Crystal record: PdSi2 (I4/mmm)

This crystal was derived from PtSi2 (C2/m) by replacing Pt by Pd, then relaxing it anew from the MoSi2 type structure.

Structure relaxed by r2SCAN in the program VASP. Also run on that structure: the hybrid HSE06 (VASP) and RPA@r2SCAN (VASP). Relaxed separately: PBEsol (VASP).

Computing times, on virtual CPUs of a shared Intel Xeon server
Method | k-points | One run
r2SCAN (VASP) | 13×13×13 | not given
r2SCAN (GPAW) | 13×13×13 | 2.7 min on 4 CPUs
PBEsol (VASP) | 13×13×13 | not given
OFR2 (VASP) | 13×13×13 | not given
HSE06 (VASP) | 10×10×10 | not given
RPA@r2SCAN (VASP) | n/a | not given
PBEsol+DMFT (w2dynamics) | 20×20×20 | not given
One run is the wall time to compute the 3-atom cell from scratch, at fixed geometry with those k-points, plus any analysis of its bands, orbitals and charges, which differs between methods. HSE06 (VASP) takes its exact exchange from every second k-point along each axis. The RPA's time for a cell covers about twenty starts of its program, on the primitive cell and several k-meshes, which count as one run. DMFT's k-points and times are for primitive cells, which can have fewer atoms, and one run covers its bands and all the iterations of its loop.

A machine-learned potential finds that this structure, once disturbed, distorts and gains at least 133 meV per atom. The RPA's numerical error is about 5 meV per atom in a crystal with a clear gap and 15 in one without, or at times three times that, so it doesn't resolve smaller differences. The Fermi velocity is from interpolated bands, which at times puts it 10 to 20% too low. HSE06 tends to make a metal's bands too wide and its moments too large, so a GGA is often nearer to measurement. The density of states is a broadened average over interpolated bands, and can be 20% or more from the value at the Fermi level itself.

The crystal is tetragonal (I4/mmm). Its primitive cell in fractional coordinates:
a, b, c = 3.533, 3.533, 4.388 Å; α, β, γ = 113.74°, 113.74°, 90°
Pd 0 0 0
Si 0.6638 0.6638 0.3276
Si 0.3362 0.3362 0.6724

Property | r2SCAN | HSE06 | PBEsol | RPA@r2SCAN
Formation energy (eV/atom) | 0.127 | n/a | −0.069 | 0.139
Volume per atom (Å³) | 15.01 | n/a | 14.66 | n/a
Density of states at E_F (states/eV per atom) | 0.41 | 0.33 | 0.48 | n/a
Highest phonon at Γ (cm⁻¹) | n/a | n/a | 354 | n/a
Mean Fermi velocity (10⁵ m/s) | 7.6 | 9.4 | 6.6 | n/a

It has no band gap in r2SCAN, and the states at the Fermi level are mainly Pd d, Si p and Si s. It has none in HSE06 either. Dynamical mean-field theory (PBEsol+DMFT in w2dynamics; U = 5.1 eV and J = 0.7 eV on Pd d) describes the paramagnet at 600 K. Such results depend on U and J. The paramagnet is a Fermi liquid. It has a mass enhancement of 1.0 and no large unscreened d moment.

At 0 K, PBEsol finds almost no stiffness against one strain. In r2SCAN another structure, of space group Pnnm, lies 305 meV/atom lower. In RPA@r2SCAN (VASP), at the r2SCAN geometry, another structure, of space group Pnnm, lies 312 meV/atom lower.